NbRuZn (P63/mmc)

This crystal was modelled from NbRuIr (P63/mmc) by replacing Ir by Zn.

How was it computed?
The geometry is from PBEsol (420 eV cutoff) under symmetry constraints. Values from the hybrid HSE06 follow a separate relaxation.

Computing times, on virtual CPUs of a shared AMD EPYC server
Method | k-points | One run
PBEsol | 9×9×6 | 26 s on 1 CPU
r2SCAN | 9×9×6 | 31 s on 1 CPU
HSE06 | 7×7×5 | 60 s on 2 CPUs
HISS+SOC | 7×7×5 | 2.6 min on 8 CPUs
One run is the wall time to compute the 6-atom cell from scratch, at fixed geometry with those k-points, plus any analysis of its bands, orbitals and charges, which differs between methods.

A machine-learned potential finds that this structure, once disturbed, distorts and gains at least 238 meV per atom. The plasma energy is the unscreened one, from the bands' slopes on the Fermi surface, which was sampled on a fine grid of its own, and not on the k-mesh. It is not the plasmon's energy, which is shifted by transitions between bands. Among metals that have been measured, Drude fits to optical data mostly come within 10% of such values for simple and noble metals. They are up to about 40% lower for transition metals and their compounds, and lower still for strongly correlated ones. The mean over directions is a root mean square. The product ρλ of resistivity and mean free path follows from the Fermi surface alone, which was sampled on a fine grid of its own, and not on the k-mesh. It assumes one mean free path λ for all electrons, and gives neither ρ nor λ by itself. The smaller it is, the less resistivity a thin film's or wire's surfaces add. As a guide to real films it is rough: among metals that have been measured, fits to resistivity against thickness match it for some, and are larger for most, at times tenfold. The mean over directions is a harmonic one, and can be far from the value in any one direction: here the values in the basal plane and along c differ by a factor of up to 2.1. HSE06 tends to make a metal's bands too wide and its moments too large, so a GGA is often nearer to measurement.

Where are the atoms?
The crystal is hexagonal (P63/mmc). Its primitive cell in POSCAR format:
NbRuZn
1.0
4.3584 0 0
-2.1792 3.7745 0
0 0 5.3675
Nb Ru Zn
2 2 2
Direct
0.3333 0.6667 0.25
0.6667 0.3333 0.75
0 0 0
0 0 0.5
0.3333 0.6667 0.75
0.6667 0.3333 0.25

What does the calculation predict?
Property | PBEsol | HSE06
Formation energy (eV/atom) | 0.135 | 0.137
Volume per atom (Å³) | 14.72 | 14.86
Drude plasma energy (mean over directions), in eV | 3.82 | n/a
Resistivity times mean free path, ρλ (mean over directions), in 10⁻¹⁶ Ω m² | 9.0 | n/a

It has no band gap in PBEsol, and the states at the Fermi level are mainly Ru d and Nb d. It has none in HSE06 or HISS+SOC either.

What is known of its stability?
At 0 K, PBEsol finds it unstable against strain. In PBEsol it is unstable against its elements.